Relaxed structures: RuAl

The amount of As in RuAl was varied, by putting it in place of one Ru atom in cells of 54, 32 and 16 atoms. In each cell the atoms and the lattice relaxed.

RuAl (Pm-3m), relaxed in BEEF-vdW (VASP):
{"group": "Pm-3m", "cell": {"a": 3.008}, "sites": [["Al", "1b", 0.5, 0.5, 0.5], ["Ru", "1a", 0, 0, 0]]}

RuAl (Pm-3m), relaxed in vdW-DF3-opt1 (Quantum ESPRESSO):
{"group": "Pm-3m", "cell": {"a": 2.983}, "sites": [["Al", "1b", 0.5, 0.5, 0.5], ["Ru", "1a", 0, 0, 0]]}

RuAl (Pm-3m), relaxed in SCAN (GPAW):
{"group": "Pm-3m", "cell": {"a": 2.971}, "sites": [["Al", "1b", 0.5, 0.5, 0.5], ["Ru", "1a", 0, 0, 0]]}

As substituting for Ru in RuAl (Pm-3m), 3.7% As, relaxed in r2SCAN (our DFT code):
{"group": "Pm-3m", "cell": {"a": 8.964}, "sites": [["Al", "1b", 0.5, 0.5, 0.5], ["Al", "6f", 0.1638, 0.5, 0.5], ["Al", "8g", 0.1754, 0.1754, 0.1754], ["Al", "12j", 0.1662, 0.1662, 0.5], ["As", "1a", 0, 0, 0], ["Ru", "6e", 0, 0, 0.3275], ["Ru", "8g", 0.3359, 0.3359, 0.3359], ["Ru", "12i", 0, 0.3323, 0.3323]]}

As substituting for Ru in RuAl (Pm-3m), 3.7% As, relaxed in PBEsol (our DFT code):
{"group": "Pm-3m", "cell": {"a": 8.945}, "sites": [["Al", "1b", 0.5, 0.5, 0.5], ["Al", "6f", 0.1639, 0.5, 0.5], ["Al", "8g", 0.1745, 0.1745, 0.1745], ["Al", "12j", 0.1663, 0.1663, 0.5], ["As", "1a", 0, 0, 0], ["Ru", "6e", 0, 0, 0.328], ["Ru", "8g", 0.3357, 0.3357, 0.3357], ["Ru", "12i", 0, 0.3323, 0.3323]]}

As substituting for Ru in RuAl (Pm-3m), 3.7% As, relaxed in BEEF-vdW (VASP):
{"group": "Pm-3m", "cell": {"a": 9.044}, "sites": [["Al", "1b", 0.5, 0.5, 0.5], ["Al", "6f", 0.164, 0.5, 0.5], ["Al", "8g", 0.175, 0.175, 0.175], ["Al", "12j", 0.1663, 0.1663, 0.5], ["As", "1a", 0, 0, 0], ["Ru", "6e", 0, 0, 0.3275], ["Ru", "8g", 0.3358, 0.3358, 0.3358], ["Ru", "12i", 0, 0.3324, 0.3324]]}

As substituting for Ru in RuAl (Pm-3m), 3.7% As, relaxed in HSE06 (our DFT code):
{"group": "Pm-3m", "cell": {"a": 8.936}, "sites": [["Al", "1b", 0.5, 0.5, 0.5], ["Al", "6f", 0.1635, 0.5, 0.5], ["Al", "8g", 0.1785, 0.1785, 0.1785], ["Al", "12j", 0.1663, 0.1663, 0.5], ["As", "1a", 0, 0, 0], ["Ru", "6e", 0, 0, 0.3252], ["Ru", "8g", 0.3368, 0.3368, 0.3368], ["Ru", "12i", 0, 0.3327, 0.3327]]}

As substituting for Ru in RuAl (Pm-3m), 6.25% As, relaxed in r2SCAN (our DFT code):
{"group": "Fm-3m", "cell": {"a": 11.968}, "sites": [["Al", "32f", 0.1244, 0.1244, 0.3756], ["Al", "32f", 0.1316, 0.1316, 0.1316], ["As", "4a", 0, 0, 0], ["Ru", "4b", 0, 0, 0.5], ["Ru", "8c", 0.25, 0.25, 0.25], ["Ru", "24d", 0, 0.25, 0.25], ["Ru", "24e", 0, 0, 0.2441]]}

As substituting for Ru in RuAl (Pm-3m), 6.25% As, relaxed in PBEsol (our DFT code):
{"group": "Fm-3m", "cell": {"a": 11.942}, "sites": [["Al", "32f", 0.1243, 0.1243, 0.3757], ["Al", "32f", 0.131, 0.131, 0.131], ["As", "4a", 0, 0, 0], ["Ru", "4b", 0, 0, 0.5], ["Ru", "8c", 0.25, 0.25, 0.25], ["Ru", "24d", 0, 0.25, 0.25], ["Ru", "24e", 0, 0, 0.2444]]}

As substituting for Ru in RuAl (Pm-3m), 6.25% As, relaxed in BEEF-vdW (VASP):
{"group": "Fm-3m", "cell": {"a": 12.076}, "sites": [["Al", "32f", 0.1244, 0.1244, 0.3756], ["Al", "32f", 0.1313, 0.1313, 0.1313], ["As", "4a", 0, 0, 0], ["Ru", "4b", 0, 0, 0.5], ["Ru", "8c", 0.25, 0.25, 0.25], ["Ru", "24d", 0, 0.25, 0.25], ["Ru", "24e", 0, 0, 0.2442]]}

As substituting for Ru in RuAl (Pm-3m), 6.25% As, relaxed in HSE06 (our DFT code):
{"group": "Fm-3m", "cell": {"a": 11.929}, "sites": [["Al", "32f", 0.1245, 0.1245, 0.3755], ["Al", "32f", 0.1329, 0.1329, 0.1329], ["As", "4a", 0, 0, 0], ["Ru", "4b", 0, 0, 0.5], ["Ru", "8c", 0.25, 0.25, 0.25], ["Ru", "24d", 0, 0.25, 0.25], ["Ru", "24e", 0, 0, 0.2418]]}

As substituting for Ru in RuAl (Pm-3m), 12.5% As, relaxed in r2SCAN (our DFT code):
{"group": "Pm-3m", "cell": {"a": 6.013}, "sites": [["Al", "8g", 0.2601, 0.2601, 0.2601], ["As", "1a", 0, 0, 0], ["Ru", "1b", 0.5, 0.5, 0.5], ["Ru", "3c", 0, 0.5, 0.5], ["Ru", "3d", 0, 0, 0.5]]}

As substituting for Ru in RuAl (Pm-3m), 12.5% As, relaxed in PBEsol (our DFT code):
{"group": "Pm-3m", "cell": {"a": 6.001}, "sites": [["Al", "8g", 0.2596, 0.2596, 0.2596], ["As", "1a", 0, 0, 0], ["Ru", "1b", 0.5, 0.5, 0.5], ["Ru", "3c", 0, 0.5, 0.5], ["Ru", "3d", 0, 0, 0.5]]}

As substituting for Ru in RuAl (Pm-3m), 12.5% As, relaxed in BEEF-vdW (VASP):
{"group": "Pm-3m", "cell": {"a": 6.068}, "sites": [["Al", "8g", 0.26, 0.26, 0.26], ["As", "1a", 0, 0, 0], ["Ru", "1b", 0.5, 0.5, 0.5], ["Ru", "3c", 0, 0.5, 0.5], ["Ru", "3d", 0, 0, 0.5]]}

As substituting for Ru in RuAl (Pm-3m), 12.5% As, relaxed in vdW-DF3-opt1 (Quantum ESPRESSO):
{"group": "Pm-3m", "cell": {"a": 6.018}, "sites": [["Al", "8g", 0.2599, 0.2599, 0.2599], ["As", "1a", 0, 0, 0], ["Ru", "1b", 0.5, 0.5, 0.5], ["Ru", "3c", 0, 0.5, 0.5], ["Ru", "3d", 0, 0, 0.5]]}

As substituting for Ru in RuAl (Pm-3m), 12.5% As, relaxed in SCAN (GPAW):
{"group": "Pm-3m", "cell": {"a": 5.989}, "sites": [["Al", "8g", 0.2599, 0.2599, 0.2599], ["As", "1a", 0, 0, 0], ["Ru", "1b", 0.5, 0.5, 0.5], ["Ru", "3c", 0, 0.5, 0.5], ["Ru", "3d", 0, 0, 0.5]]}

As substituting for Ru in RuAl (Pm-3m), 12.5% As, relaxed in HSE06 (our DFT code):
{"group": "Pm-3m", "cell": {"a": 5.995}, "sites": [["Al", "8g", 0.2614, 0.2614, 0.2614], ["As", "1a", 0, 0, 0], ["Ru", "1b", 0.5, 0.5, 0.5], ["Ru", "3c", 0, 0.5, 0.5], ["Ru", "3d", 0, 0, 0.5]]}
